Computed properties of Ru4Co2MnNi (Amm2)

Ru4Co2MnNi was modelled from Fe4Co2PdNi (Amm2; itself made from CoFe by substitution) by replacing Fe by Ru, then replacing Pd by Mn.

The geometry is from r2SCAN (500 eV cutoff) under symmetry constraints. Values from PBEsol and the machine-learned potential PET-OMat-S follow a separate relaxation.

Computing times, on virtual CPUs of a shared AMD EPYC server
Method | k-points | One run
r2SCAN | 8×8×8 | 3.4 min on 2 CPUs
PBEsol | 8×8×8 | 3.2 min on 1 CPU
r2SCAN+rVV10 | 8×8×8 | 3.2 min on 4 CPUs
PET-OMat-S | n/a | under 1 s on 1 CPU
One run is the wall time to compute the 8-atom cell from scratch, at fixed geometry with those k-points, plus any analysis of its bands, orbitals and charges, which differs between methods.

r2SCAN tends to overstate a metal's moments. The formation energy's elemental references include antiferromagnetic fcc Mn. Bulk Ru4Co2MnNi was computed with parallel spins. At its relaxed geometry under PBEsol, the lower of two antiparallel starts ends within 15 meV per magnetic atom, so the true order is left open. That test may not hold for r2SCAN, which finds much larger moments.

The crystal is orthorhombic (Amm2). Its primitive cell in extended XYZ format, in Å:
8
Lattice="4.1945 0 0 0 2.685 4.4149 0 -2.685 4.4149" pbc="T T T"
Ru 0 1.338 6.291
Ru 2.097 -1.382 4.757
Ru 0 -1.338 6.291
Ru 2.097 1.382 4.757
Co 2.097 0 6.969
Co 0 0 8.457
Ni 2.097 0 2.569
Mn 0 0 4.057

At 0 K, PBEsol finds no imaginary vibration at the zone centre. In r2SCAN it is unstable against its elements.

Property | r2SCAN | PBEsol | PET-OMat-S
Formation energy (eV/atom) | n/a | 0.050 | 0.064
Spin moment per atom (μB) | n/a | 0.16 | n/a
Volume per atom (Å³) | n/a | 11.77 | 12.19
Bulk modulus (GPa) | n/a | 298 | 220

r2SCAN+rVV10 in a DFT program disagrees on the spin moment per atom, giving 0.69 μB. The hybrid HSE06 in a DFT program has no result, as its electronic state failed the program's own checks.